Relaxed structures: TiGa3

Films of TiGa3 with (100) faces were cut to different thicknesses. Each has the bulk's composition, and bare surfaces. The in-plane lattice was held at the bulk's, and all atoms relaxed.

TiGa3 (I4/mmm), relaxed in PBEsol (GPAW):
{"group": "I4/mmm", "cell": {"a": 3.757, "c": 8.7}, "sites": [["Ga", "2b", 0, 0, 0.5], ["Ga", "4d", 0, 0.5, 0.25], ["Ti", "2a", 0, 0, 0]]}

The (100) surface of TiGa3 (I4/mmm), 3.7 Å film, relaxed in PBEsol (GPAW):
8
Lattice="8.6992 0 0 0 3.7571 0 0 0 14.8724" pbc="T T F"
Ga 0 1.879 6.385
Ga 2.329 0 6.534
Ga 6.371 0 6.534
Ti 4.35 1.879 6.719
Ti 0 0 8.154
Ga 2.021 1.879 8.339
Ga 6.678 1.879 8.339
Ga 4.35 0 8.487

The (100) surface of TiGa3 (I4/mmm), 5.6 Å film, relaxed in PBEsol (GPAW):
12
Lattice="8.6992 0 0 0 3.7571 0 0 0 16.7447" pbc="T T F"
Ga 2.278 0 6.425
Ga 6.421 0 6.425
Ga 0 1.879 6.503
Ti 4.35 1.879 6.527
Ti 0 0 8.372
Ga 4.35 0 8.372
Ga 2.156 1.879 8.372
Ga 6.543 1.879 8.372
Ga 0 1.879 10.242
Ti 4.35 1.879 10.218
Ga 2.278 0 10.32
Ga 6.421 0 10.32

The (100) surface of TiGa3 (I4/mmm), 7.5 Å film, relaxed in PBEsol (GPAW):
16
Lattice="8.6992 0 0 0 3.7571 0 0 0 18.6171" pbc="T T F"
Ga 2.292 0 6.398
Ga 6.407 0 6.398
Ga 0 1.879 6.396
Ti 4.35 1.879 6.559
Ti 0 0 8.339
Ga 2.159 1.879 8.317
Ga 6.54 1.879 8.317
Ga 4.35 0 8.412
Ga 0 1.879 10.205
Ga 2.19 0 10.3
Ga 6.509 0 10.3
Ti 4.35 1.879 10.279
Ti 0 0 12.058
Ga 4.35 0 12.221
Ga 2.057 1.879 12.22
Ga 6.642 1.879 12.22
